Relaxed structures: Cd5HgTe6

In Cd5HgTe6, every Hg atom was replaced by Mg, Zn or Pb. Each began in the structure of Cd5HgTe6, and the atoms and the lattice relaxed within its symmetry.

Cd5HgTe6 (C2/m), unstable to distortion according to a learned potential, relaxed in r2SCAN (VASP):
{"group": "C2/m", "cell": {"a": 22.423, "b": 4.308, "c": 7.729, "beta": 108.34}, "sites": [["Cd", "2a", 0, 0, 0], ["Cd", "4i", 0.1653, 0, 0.4956], ["Cd", "4i", 0.1737, 0.5, 0.9983], ["Hg", "2d", 0, 0.5, 0.5], ["Te", "4i", 0.0789, 0.5, 0.2972], ["Te", "4i", 0.0916, 0, 0.8198], ["Te", "4i", 0.249, 0.5, 0.7382]]}

Cd5MgTe6 (C2/m), unstable to distortion according to a learned potential, relaxed in r2SCAN (VASP):
{"group": "C2/m", "cell": {"a": 22.516, "b": 4.285, "c": 7.439, "beta": 109.19}, "sites": [["Cd", "2a", 0, 0, 0], ["Cd", "4i", 0.163, 0.5, 0.9983], ["Cd", "4i", 0.1719, 0, 0.497], ["Mg", "2d", 0, 0.5, 0.5], ["Te", "4i", 0.0743, 0, 0.7593], ["Te", "4i", 0.0902, 0.5, 0.2755], ["Te", "4i", 0.2458, 0.5, 0.7586]]}

Cd5MgTe6 (C2/m), unstable to distortion according to a learned potential, relaxed in PBE (VASP):
{"group": "C2/m", "cell": {"a": 22.434, "b": 4.279, "c": 7.729, "beta": 108.22}, "sites": [["Cd", "2a", 0, 0, 0], ["Cd", "4i", 0.1663, 0.5, 0.351], ["Cd", "4i", 0.1713, 0, 0.8577], ["Mg", "2d", 0, 0.5, 0.5], ["Te", "4i", 0.0756, 0, 0.3698], ["Te", "4i", 0.0841, 0.5, 0.8681], ["Te", "4i", 0.2492, 0, 0.2562]]}

Cd5ZnTe6 (C2/m), unstable to distortion according to a learned potential, relaxed in r2SCAN (VASP):
{"group": "C2/m", "cell": {"a": 22.322, "b": 4.282, "c": 7.62, "beta": 109.84}, "sites": [["Cd", "2a", 0, 0, 0], ["Cd", "4i", 0.1661, 0, 0.8371], ["Cd", "4i", 0.1696, 0.5, 0.3565], ["Te", "4i", 0.0765, 0.5, 0.8441], ["Te", "4i", 0.0832, 0, 0.3737], ["Te", "4i", 0.247, 0, 0.2416], ["Zn", "2d", 0, 0.5, 0.5]]}

Cd5ZnTe6 (C2/m), unstable to distortion according to a learned potential, relaxed in PBE (VASP):
{"group": "C2/m", "cell": {"a": 22.416, "b": 4.301, "c": 7.729, "beta": 109.65}, "sites": [["Cd", "2a", 0, 0, 0], ["Cd", "4i", 0.1668, 0, 0.8389], ["Cd", "4i", 0.1695, 0.5, 0.3585], ["Te", "4i", 0.0764, 0.5, 0.8413], ["Te", "4i", 0.0819, 0, 0.371], ["Te", "4i", 0.2468, 0, 0.2424], ["Zn", "2d", 0, 0.5, 0.5]]}

Cd5PbTe6 (C2/m), unstable to distortion according to a learned potential, relaxed in PBE (VASP):
{"group": "C2/m", "cell": {"a": 22.777, "b": 4.386, "c": 7.599, "beta": 109.14}, "sites": [["Cd", "2a", 0, 0, 0], ["Cd", "4i", 0.1664, 0, 0.4971], ["Cd", "4i", 0.1709, 0.5, 0.0077], ["Pb", "2d", 0, 0.5, 0.5], ["Te", "4i", 0.085, 0, 0.7798], ["Te", "4i", 0.0905, 0.5, 0.2555], ["Te", "4i", 0.2449, 0.5, 0.7469]]}
